Relaxed structures: NbCuNi6

Biaxial strain was applied to NbCuNi6 in the (001) plane. Positive strain is tensile. Indices refer to the conventional cell of the ordered crystal (Cmmm). On the tetragonal axes of the simpler crystal in which Cu and Nb aren't told apart, (001) is of the type {110}. The atoms and the rest of the lattice relaxed, so that the only stress is the imposed one.

NbCuNi6 (Cmmm), relaxed in r2SCAN+SOC:
{"group": "Cmmm", "cell": {"a": 5.098, "b": 7.009, "c": 5.102}, "sites": [["Cu", "2a", 0, 0, 0], ["Nb", "2c", 0, 0.5, 0.5], ["Ni", "2b", 0, 0.5, 0], ["Ni", "2d", 0, 0, 0.5], ["Ni", "8m", 0.25, 0.25, 0.2416]]}

NbCuNi6 (Cmmm), relaxed in HSE12:
{"group": "Cmmm", "cell": {"a": 5.155, "b": 6.859, "c": 5.133}, "sites": [["Cu", "2a", 0, 0, 0], ["Nb", "2c", 0, 0.5, 0.5], ["Ni", "2b", 0, 0.5, 0], ["Ni", "2d", 0, 0, 0.5], ["Ni", "8m", 0.25, 0.25, 0.2443]]}

NbCuNi6 (Cmmm), -1% biaxial strain in the (001) plane, relaxed in r2SCAN:
{"group": "Cmmm", "cell": {"a": 5.048, "b": 6.933, "c": 5.152}, "sites": [["Cu", "2a", 0, 0, 0], ["Nb", "2c", 0, 0.5, 0.5], ["Ni", "2b", 0, 0.5, 0], ["Ni", "2d", 0, 0, 0.5], ["Ni", "8m", 0.25, 0.25, 0.241]]}

NbCuNi6 (Cmmm), -1% biaxial strain in the (001) plane, relaxed in PBEsol:
{"group": "Cmmm", "cell": {"a": 5.026, "b": 6.927, "c": 5.128}, "sites": [["Cu", "2a", 0, 0, 0], ["Nb", "2c", 0, 0.5, 0.5], ["Ni", "2b", 0, 0.5, 0], ["Ni", "2d", 0, 0, 0.5], ["Ni", "8m", 0.25, 0.25, 0.2414]]}

NbCuNi6 (Cmmm), -1% biaxial strain in the (001) plane, relaxed in r2SCAN+SOC:
{"group": "Cmmm", "cell": {"a": 5.047, "b": 6.939, "c": 5.151}, "sites": [["Cu", "2a", 0, 0, 0], ["Nb", "2c", 0, 0.5, 0.5], ["Ni", "2b", 0, 0.5, 0], ["Ni", "2d", 0, 0, 0.5], ["Ni", "8m", 0.25, 0.25, 0.241]]}

NbCuNi6 (Cmmm), -1% biaxial strain in the (001) plane, relaxed in HSE12:
{"group": "Cmmm", "cell": {"a": 5.103, "b": 6.79, "c": 5.184}, "sites": [["Cu", "2a", 0, 0, 0], ["Nb", "2c", 0, 0.5, 0.5], ["Ni", "2b", 0, 0.5, 0], ["Ni", "2d", 0, 0, 0.5], ["Ni", "8m", 0.25, 0.25, 0.2439]]}

NbCuNi6 (Cmmm), -2% biaxial strain in the (001) plane, relaxed in r2SCAN:
{"group": "Cmmm", "cell": {"a": 4.997, "b": 6.863, "c": 5.206}, "sites": [["Cu", "2a", 0, 0, 0], ["Nb", "2c", 0, 0.5, 0.5], ["Ni", "2b", 0, 0.5, 0], ["Ni", "2d", 0, 0, 0.5], ["Ni", "8m", 0.25, 0.25, 0.2403]]}

NbCuNi6 (Cmmm), -2% biaxial strain in the (001) plane, relaxed in PBEsol:
{"group": "Cmmm", "cell": {"a": 4.976, "b": 6.857, "c": 5.181}, "sites": [["Cu", "2a", 0, 0, 0], ["Nb", "2c", 0, 0.5, 0.5], ["Ni", "2b", 0, 0.5, 0], ["Ni", "2d", 0, 0, 0.5], ["Ni", "8m", 0.25, 0.25, 0.2408]]}

NbCuNi6 (Cmmm), -2% biaxial strain in the (001) plane, relaxed in r2SCAN+SOC:
{"group": "Cmmm", "cell": {"a": 4.996, "b": 6.869, "c": 5.205}, "sites": [["Cu", "2a", 0, 0, 0], ["Nb", "2c", 0, 0.5, 0.5], ["Ni", "2b", 0, 0.5, 0], ["Ni", "2d", 0, 0, 0.5], ["Ni", "8m", 0.25, 0.25, 0.2403]]}

NbCuNi6 (Cmmm), -2% biaxial strain in the (001) plane, relaxed in HSE12:
{"group": "Cmmm", "cell": {"a": 5.051, "b": 6.721, "c": 5.243}, "sites": [["Cu", "2a", 0, 0, 0], ["Nb", "2c", 0, 0.5, 0.5], ["Ni", "2b", 0, 0.5, 0], ["Ni", "2d", 0, 0, 0.5], ["Ni", "8m", 0.25, 0.25, 0.2435]]}

NbCuNi6 (Cmmm), -3% biaxial strain in the (001) plane, relaxed in r2SCAN:
{"group": "Cmmm", "cell": {"a": 4.946, "b": 6.793, "c": 5.268}, "sites": [["Cu", "2a", 0, 0, 0], ["Nb", "2c", 0, 0.5, 0.5], ["Ni", "2b", 0, 0.5, 0], ["Ni", "2d", 0, 0, 0.5], ["Ni", "8m", 0.25, 0.25, 0.2395]]}

NbCuNi6 (Cmmm), -3% biaxial strain in the (001) plane, relaxed in PBEsol:
{"group": "Cmmm", "cell": {"a": 4.925, "b": 6.787, "c": 5.242}, "sites": [["Cu", "2a", 0, 0, 0], ["Nb", "2c", 0, 0.5, 0.5], ["Ni", "2b", 0, 0.5, 0], ["Ni", "2d", 0, 0, 0.5], ["Ni", "8m", 0.25, 0.25, 0.24]]}

NbCuNi6 (Cmmm), -3% biaxial strain in the (001) plane, relaxed in r2SCAN+SOC:
{"group": "Cmmm", "cell": {"a": 4.945, "b": 6.799, "c": 5.267}, "sites": [["Cu", "2a", 0, 0, 0], ["Nb", "2c", 0, 0.5, 0.5], ["Ni", "2b", 0, 0.5, 0], ["Ni", "2d", 0, 0, 0.5], ["Ni", "8m", 0.25, 0.25, 0.2395]]}

NbCuNi6 (Cmmm), -3% biaxial strain in the (001) plane, relaxed in HSE12:
{"group": "Cmmm", "cell": {"a": 5.0, "b": 6.653, "c": 5.311}, "sites": [["Cu", "2a", 0, 0, 0], ["Nb", "2c", 0, 0.5, 0.5], ["Ni", "2b", 0, 0.5, 0], ["Ni", "2d", 0, 0, 0.5], ["Ni", "8m", 0.25, 0.25, 0.2431]]}

NbCuNi6 (Cmmm), -3% biaxial strain in the (001) plane, relaxed in HSE06:
{"group": "Cmmm", "cell": {"a": 4.994, "b": 6.699, "c": 5.307}, "sites": [["Cu", "2a", 0, 0, 0], ["Nb", "2c", 0, 0.5, 0.5], ["Ni", "2b", 0, 0.5, 0], ["Ni", "2d", 0, 0, 0.5], ["Ni", "8m", 0.25, 0.25, 0.2426]]}

NbCuNi6 (Cmmm), -3% biaxial strain in the (001) plane, other dimensions held, relaxed in r2SCAN:
{"group": "Cmmm", "cell": {"a": 4.946, "b": 6.793, "c": 5.103}, "sites": [["Cu", "2a", 0, 0, 0], ["Nb", "2c", 0, 0.5, 0.5], ["Ni", "2b", 0, 0.5, 0], ["Ni", "2d", 0, 0, 0.5], ["Ni", "8m", 0.25, 0.25, 0.2401]]}

NbCuNi6 (Cmmm), -3% biaxial strain in the (001) plane, other dimensions held, relaxed in PBEsol:
{"group": "Cmmm", "cell": {"a": 4.925, "b": 6.787, "c": 5.081}, "sites": [["Cu", "2a", 0, 0, 0], ["Nb", "2c", 0, 0.5, 0.5], ["Ni", "2b", 0, 0.5, 0], ["Ni", "2d", 0, 0, 0.5], ["Ni", "8m", 0.25, 0.25, 0.2406]]}

NbCuNi6 (Cmmm), -3% biaxial strain in the (001) plane, other dimensions held, relaxed in r2SCAN+SOC:
{"group": "Cmmm", "cell": {"a": 4.945, "b": 6.799, "c": 5.102}, "sites": [["Cu", "2a", 0, 0, 0], ["Nb", "2c", 0, 0.5, 0.5], ["Ni", "2b", 0, 0.5, 0], ["Ni", "2d", 0, 0, 0.5], ["Ni", "8m", 0.25, 0.25, 0.2402]]}

NbCuNi6 (Cmmm), -3% biaxial strain in the (001) plane, other dimensions held, relaxed in HSE12:
{"group": "Cmmm", "cell": {"a": 5.0, "b": 6.653, "c": 5.133}, "sites": [["Cu", "2a", 0, 0, 0], ["Nb", "2c", 0, 0.5, 0.5], ["Ni", "2b", 0, 0.5, 0], ["Ni", "2d", 0, 0, 0.5], ["Ni", "8m", 0.25, 0.25, 0.2425]]}
